Relaxed structures: Ga2Al2N3As

One point defect at a time was put into Ga2Al2N3As: Al vacancy (next to 4 N); N interstitial. The perfect cell has 32 atoms. Its lattice was held, and the atoms relaxed.

A neutral Al vacancy (next to 4 N) in Ga2Al2N3As (Cm), 32-atom cell, relaxed in PBE:
31
Lattice="0 6.7583 0 2.7365 3.3791 -5.2197 -9.7685 3.3791 -5.2701" pbc="T T T"
Al -7.437 8.496 -9.657
Al -7.437 11.779 -9.657
N -5.663 8.479 -8.804
N -5.663 11.796 -8.804
Ga -5.459 6.758 -7.806
Ga -5.452 10.137 -7.659
Ga -2.949 5.081 -7.082
Ga -2.949 8.436 -7.082
N -3.848 6.758 -6.833
N -3.848 10.137 -6.459
As -7.224 10.137 -6.164
As -0.878 5.046 -6.01
As -6.924 6.758 -6.017
As -0.878 8.47 -6.01
Al -6.725 4.981 -4.466
Al -0.265 6.758 -4.466
Al -6.725 8.535 -4.466
Al -0.437 3.379 -4.368
Al -4.05 3.379 -4.342
N 1.464 6.758 -3.866
N 1.344 3.379 -3.78
N -5.091 4.841 -3.718
N -5.091 8.675 -3.718
N -2.092 3.379 -3.456
N -1.366 6.758 -3.037
Ga -1.864 1.731 -2.321
Ga -1.864 5.028 -2.321
Ga 0.373 6.758 -1.858
Ga 0.728 3.379 -1.709
N -0.256 1.779 -1.118
N -0.256 4.979 -1.118

A neutral N interstitial in Ga2Al2N3As (Cm), 32-atom cell, relaxed in PBE:
33
Lattice="0 6.7583 0 2.7365 3.3791 -5.2197 -9.7685 3.3791 -5.2701" pbc="T T T"
Al -7.271 8.551 -9.691
Al -7.271 11.826 -9.691
N -5.462 8.571 -8.759
N -5.462 11.806 -8.759
Ga -5.465 6.809 -7.786
Ga -5.33 10.189 -7.628
Ga -2.851 5.14 -7.063
Ga -2.851 8.479 -7.063
N -3.814 6.809 -6.51
N -3.735 10.189 -6.443
As -7.057 6.809 -6.136
As -0.802 5.165 -6.012
As -0.802 8.454 -6.012
As -7 10.189 -6.037
Al -0.767 3.43 -4.489
Al -6.625 5.178 -4.543
Al -6.625 8.441 -4.543
Al -3.973 3.43 -4.398
Al -3.906 6.809 -4.444
Al -0.345 6.809 -4.43
N 2.071 3.43 -3.961
N -4.879 5.145 -3.857
N -4.879 8.474 -3.857
N 1.449 6.809 -3.814
N 0.711 3.43 -3.502
N -2.041 6.809 -3.508
N -2.275 3.43 -3.44
Ga -1.898 1.718 -2.392
Ga -1.898 5.143 -2.392
Ga 0.674 6.809 -1.756
Ga 0.523 3.43 -1.653
N -0.298 1.714 -1.182
N -0.298 5.147 -1.182
